Monoclinic WMo3S12 from first principles

This crystal was modelled from WMo3O12 (Pm; itself made from MoO3 by substitution) by replacing O by S.

How was it computed?
Our DFT code relaxed the cell in rVV10, with our DFT code's soft PAW datasets, plane waves to 420 eV, Gaussian smearing of 0.02 eV. That geometry also served for the hybrid HSE06@PBE (GPAW) and r2SCAN+rVV10 (VASP).

Computing times, on virtual CPUs of a shared Intel Xeon (Granite Rapids) server
Method | k-points | One run
rVV10 (our DFT code) | 5×5×2 | 1.9 min on 2 CPUs
r2SCAN+rVV10 (VASP) | 5×5×2 | not given
HSE06@PBE (GPAW) | 3×3×1 | not given
One run is the wall time to compute the 16-atom cell from scratch, at fixed geometry with those k-points, plus any analysis of its bands, orbitals and charges, which differs between methods.

The cell's proportions changed by 48% as it relaxed. The HSE06@PBE k-mesh misses a band edge, which was reached by a step of 0.19 eV along the rVV10 bands. Spin-orbit coupling is left out of the properties listed below, though the crystal holds W. The formation energy's elemental references include the S8 molecule. The geometry comes from the rVV10 functional, which tends to make lattice constants too large, by up to about 3%.

Where are the atoms?
The crystal is monoclinic (Pm). Its primitive cell in POSCAR format:
WMo3S12
1.0
6.041 0 -0.0025
0 4.4722 0
-0.0227 0 14.742
S Mo W
12 3 1
Direct
0.4491 0.5 0.7393
0.546 0 0.2581
0.9524 0 0.7603
0.0459 0.5 0.2427
0.5074 0.5 0.435
0.4982 0 0.5624
0.0056 0 0.065
0.9933 0.5 0.938
0.009 0.5 0.5893
0.5061 0 0.9083
0.9942 0 0.4047
0.4913 0.5 0.0959
0.3608 0.5 0.5987
0.6413 0 0.3981
0.1389 0.5 0.1028
0.8606 0 0.9014

What does the calculation predict?
Property | rVV10 | HSE06@PBE | r2SCAN+rVV10
Band gap (eV) | 0.65 | 1.63 | 0.80
Formation energy (eV/atom) | −0.414 | n/a | n/a
Volume per atom (Å³) | 24.89 | n/a | n/a
Harmonic-mean electron mass (m_e) | 2.161 | n/a | 2.319

In rVV10 the gap is indirect; the valence edge is mainly S p; the conduction edge is mainly Mo d and S p.